Relaxed structures: Fe7Co5Ni2

A uniaxial stress strained Fe7Co5Ni2 along [001]. Positive strain is tensile. Indices refer to the conventional cell of the ordered crystal (P2/m). On the cubic axes of the simpler crystal in which Co and Ni aren't told apart, [001] is of the type <310>. The atoms and the rest of the lattice relaxed, so that the only stress is the imposed one.

Fe7Co5Ni2 (P2/m), -2% uniaxial strain along [001], spin-polarized, relaxed in PBEsol (VASP):
{"group": "P2/m", "cell": {"a": 6.165, "b": 2.83, "c": 8.904, "beta": 99.76}, "sites": [["Co", "1f", 0, 0.5, 0.5], ["Co", "2n", 0.1559, 0.5, 0.2158], ["Co", "2n", 0.2813, 0.5, 0.9263], ["Fe", "1a", 0, 0, 0], ["Fe", "2m", 0.1255, 0, 0.7146], ["Fe", "2m", 0.3007, 0, 0.4332], ["Fe", "2m", 0.43, 0, 0.1375], ["Ni", "2n", 0.4148, 0.5, 0.656]]}

Fe7Co5Ni2 (P2/m), -1% uniaxial strain along [001], spin-polarized, relaxed in PBEsol (VASP):
{"group": "P2/m", "cell": {"a": 6.169, "b": 2.806, "c": 8.995, "beta": 100.17}, "sites": [["Co", "1f", 0, 0.5, 0.5], ["Co", "2n", 0.1568, 0.5, 0.2156], ["Co", "2n", 0.2808, 0.5, 0.9261], ["Fe", "1a", 0, 0, 0], ["Fe", "2m", 0.1244, 0, 0.7147], ["Fe", "2m", 0.3014, 0, 0.4334], ["Fe", "2m", 0.4303, 0, 0.137], ["Ni", "2n", 0.4144, 0.5, 0.6562]]}

Fe7Co5Ni2 (P2/m), +1% uniaxial strain along [001], spin-polarized, relaxed in PBEsol (VASP):
{"group": "P2/m", "cell": {"a": 6.167, "b": 2.767, "c": 9.176, "beta": 101.1}, "sites": [["Co", "1f", 0, 0.5, 0.5], ["Co", "2n", 0.1587, 0.5, 0.2148], ["Co", "2n", 0.2799, 0.5, 0.9259], ["Fe", "1a", 0, 0, 0], ["Fe", "2m", 0.1225, 0, 0.7148], ["Fe", "2m", 0.3017, 0, 0.4334], ["Fe", "2m", 0.4315, 0, 0.1362], ["Ni", "2n", 0.414, 0.5, 0.6559]]}

Fe7Co5Ni2 (P2/m), +2% uniaxial strain along [001], spin-polarized, relaxed in PBEsol (VASP):
{"group": "P2/m", "cell": {"a": 6.164, "b": 2.749, "c": 9.267, "beta": 101.61}, "sites": [["Co", "1f", 0, 0.5, 0.5], ["Co", "2n", 0.1598, 0.5, 0.2141], ["Co", "2n", 0.2794, 0.5, 0.926], ["Fe", "1a", 0, 0, 0], ["Fe", "2m", 0.1215, 0, 0.7149], ["Fe", "2m", 0.3014, 0, 0.433], ["Fe", "2m", 0.4326, 0, 0.136], ["Ni", "2n", 0.4138, 0.5, 0.6554]]}

Fe7Co5Ni2 (P2/m), +2% uniaxial strain along [001], other dimensions held, spin-polarized, relaxed in PBEsol (VASP):
{"group": "P2/m", "cell": {"a": 6.174, "b": 2.785, "c": 9.267, "beta": 100.82}, "sites": [["Co", "1f", 0, 0.5, 0.5], ["Co", "2n", 0.1583, 0.5, 0.215], ["Co", "2n", 0.2799, 0.5, 0.9257], ["Fe", "1a", 0, 0, 0], ["Fe", "2m", 0.1228, 0, 0.7146], ["Fe", "2m", 0.3019, 0, 0.4338], ["Fe", "2m", 0.4311, 0, 0.1358], ["Ni", "2n", 0.4151, 0.5, 0.6567]]}
